Relaxed structures: SbGaSe2Te

Hydrostatic pressure was applied to SbGaSe2Te. The atoms and the lattice relaxed at each pressure.

SbGaSe2Te (R3m), unstable to distortion according to a learned potential, relaxed in r2SCAN+D3(BJ) (VASP):
{"group": "R3m", "cell": {"a": 3.943, "c": 57.638}, "sites": [["Ga", "3a", 0, 0, 0.1942], ["Ga", "3a", 0, 0, 0.8016], ["Sb", "3a", 0, 0, 0.2979], ["Sb", "3a", 0, 0, 0.6975], ["Se", "3a", 0, 0, 0.3916], ["Se", "3a", 0, 0, 0.4984], ["Se", "3a", 0, 0, 0.8814], ["Se", "3a", 0, 0, 0.9982], ["Te", "3a", 0, 0, 0.1107], ["Te", "3a", 0, 0, 0.5994]]}

SbGaSe2Te (R3m), unstable to distortion according to a learned potential, relaxed in rev-vdW-DF2 (VASP):
{"group": "R3m", "cell": {"a": 3.985, "c": 56.627}, "sites": [["Ga", "3a", 0, 0, 0.1946], ["Ga", "3a", 0, 0, 0.8011], ["Sb", "3a", 0, 0, 0.2972], ["Sb", "3a", 0, 0, 0.6983], ["Se", "3a", 0, 0, 0.3934], ["Se", "3a", 0, 0, 0.4982], ["Se", "3a", 0, 0, 0.8828], ["Se", "3a", 0, 0, 0.9983], ["Te", "3a", 0, 0, 0.1091], ["Te", "3a", 0, 0, 0.5978]]}

SbGaSe2Te (R3m), unstable to distortion according to a learned potential, relaxed in LDA (CP2K):
{"group": "R3m", "cell": {"a": 3.935, "c": 55.083}, "sites": [["Ga", "3a", 0, 0, 0.1944], ["Ga", "3a", 0, 0, 0.8011], ["Sb", "3a", 0, 0, 0.297], ["Sb", "3a", 0, 0, 0.6987], ["Se", "3a", 0, 0, 0.3943], ["Se", "3a", 0, 0, 0.4982], ["Se", "3a", 0, 0, 0.883], ["Se", "3a", 0, 0, 0.9984], ["Te", "3a", 0, 0, 0.1087], ["Te", "3a", 0, 0, 0.5971]]}

SbGaSe2Te (R3m), at 2 GPa, relaxed in r2SCAN+D3(BJ) (VASP):
{"group": "R3m", "cell": {"a": 3.905, "c": 56.01}, "sites": [["Ga", "3a", 0, 0, 0.1944], ["Ga", "3a", 0, 0, 0.8011], ["Sb", "3a", 0, 0, 0.2972], ["Sb", "3a", 0, 0, 0.6984], ["Se", "3a", 0, 0, 0.3934], ["Se", "3a", 0, 0, 0.4983], ["Se", "3a", 0, 0, 0.8824], ["Se", "3a", 0, 0, 0.9984], ["Te", "3a", 0, 0, 0.1094], ["Te", "3a", 0, 0, 0.5978]]}

SbGaSe2Te (R3m), at 2 GPa, relaxed in rev-vdW-DF2 (VASP):
{"group": "R3m", "cell": {"a": 3.944, "c": 55.308}, "sites": [["Ga", "3a", 0, 0, 0.1991], ["Ga", "3a", 0, 0, 0.8054], ["Sb", "3a", 0, 0, 0.301], ["Sb", "3a", 0, 0, 0.7034], ["Se", "3a", 0, 0, 0.0015], ["Se", "3a", 0, 0, 0.1164], ["Se", "3a", 0, 0, 0.5019], ["Se", "3a", 0, 0, 0.605], ["Te", "3a", 0, 0, 0.4036], ["Te", "3a", 0, 0, 0.8919]]}

SbGaSe2Te (R3m), at 2 GPa, relaxed in LDA (CP2K):
{"group": "R3m", "cell": {"a": 3.9, "c": 54.042}, "sites": [["Ga", "3a", 0, 0, 0.1991], ["Ga", "3a", 0, 0, 0.8056], ["Sb", "3a", 0, 0, 0.3008], ["Sb", "3a", 0, 0, 0.7034], ["Se", "3a", 0, 0, 0.0014], ["Se", "3a", 0, 0, 0.1164], ["Se", "3a", 0, 0, 0.5019], ["Se", "3a", 0, 0, 0.6045], ["Te", "3a", 0, 0, 0.4039], ["Te", "3a", 0, 0, 0.8921]]}

SbGaSe2Te (R3m), at 4 GPa, relaxed in r2SCAN+D3(BJ) (VASP):
{"group": "R3m", "cell": {"a": 3.872, "c": 55.014}, "sites": [["Ga", "3a", 0, 0, 0.1945], ["Ga", "3a", 0, 0, 0.8011], ["Sb", "3a", 0, 0, 0.2967], ["Sb", "3a", 0, 0, 0.6988], ["Se", "3a", 0, 0, 0.3945], ["Se", "3a", 0, 0, 0.4983], ["Se", "3a", 0, 0, 0.883], ["Se", "3a", 0, 0, 0.9984], ["Te", "3a", 0, 0, 0.1088], ["Te", "3a", 0, 0, 0.5968]]}

SbGaSe2Te (R3m), at 4 GPa, relaxed in rev-vdW-DF2 (VASP):
{"group": "R3m", "cell": {"a": 3.905, "c": 54.529}, "sites": [["Ga", "3a", 0, 0, 0.1991], ["Ga", "3a", 0, 0, 0.8054], ["Sb", "3a", 0, 0, 0.3006], ["Sb", "3a", 0, 0, 0.7036], ["Se", "3a", 0, 0, 0.0014], ["Se", "3a", 0, 0, 0.116], ["Se", "3a", 0, 0, 0.502], ["Se", "3a", 0, 0, 0.6041], ["Te", "3a", 0, 0, 0.4044], ["Te", "3a", 0, 0, 0.8924]]}

SbGaSe2Te (R3m), at 4 GPa, relaxed in LDA (CP2K):
{"group": "R3m", "cell": {"a": 3.866, "c": 53.385}, "sites": [["Ga", "3a", 0, 0, 0.199], ["Ga", "3a", 0, 0, 0.8056], ["Sb", "3a", 0, 0, 0.3005], ["Sb", "3a", 0, 0, 0.7037], ["Se", "3a", 0, 0, 0.0014], ["Se", "3a", 0, 0, 0.1161], ["Se", "3a", 0, 0, 0.502], ["Se", "3a", 0, 0, 0.6038], ["Te", "3a", 0, 0, 0.4046], ["Te", "3a", 0, 0, 0.8925]]}

SbGaSe2Te (R3m), at 8 GPa, relaxed in r2SCAN+D3(BJ) (VASP):
{"group": "R3m", "cell": {"a": 3.813, "c": 53.717}, "sites": [["Ga", "3a", 0, 0, 0.1944], ["Ga", "3a", 0, 0, 0.8011], ["Sb", "3a", 0, 0, 0.2964], ["Sb", "3a", 0, 0, 0.6994], ["Se", "3a", 0, 0, 0.3959], ["Se", "3a", 0, 0, 0.4981], ["Se", "3a", 0, 0, 0.8836], ["Se", "3a", 0, 0, 0.9986], ["Te", "3a", 0, 0, 0.1078], ["Te", "3a", 0, 0, 0.5956]]}

SbGaSe2Te (R3m), at 8 GPa, relaxed in rev-vdW-DF2 (VASP):
{"group": "R3m", "cell": {"a": 3.836, "c": 53.578}, "sites": [["Ga", "3a", 0, 0, 0.1944], ["Ga", "3a", 0, 0, 0.8012], ["Sb", "3a", 0, 0, 0.296], ["Sb", "3a", 0, 0, 0.6998], ["Se", "3a", 0, 0, 0.397], ["Se", "3a", 0, 0, 0.4979], ["Se", "3a", 0, 0, 0.8843], ["Se", "3a", 0, 0, 0.9986], ["Te", "3a", 0, 0, 0.1071], ["Te", "3a", 0, 0, 0.5946]]}

SbGaSe2Te (R3m), at 8 GPa, relaxed in LDA (CP2K):
{"group": "R3m", "cell": {"a": 3.806, "c": 52.499}, "sites": [["Ga", "3a", 0, 0, 0.1942], ["Ga", "3a", 0, 0, 0.8012], ["Sb", "3a", 0, 0, 0.2961], ["Sb", "3a", 0, 0, 0.6998], ["Se", "3a", 0, 0, 0.3972], ["Se", "3a", 0, 0, 0.4979], ["Se", "3a", 0, 0, 0.8843], ["Se", "3a", 0, 0, 0.9986], ["Te", "3a", 0, 0, 0.107], ["Te", "3a", 0, 0, 0.5945]]}
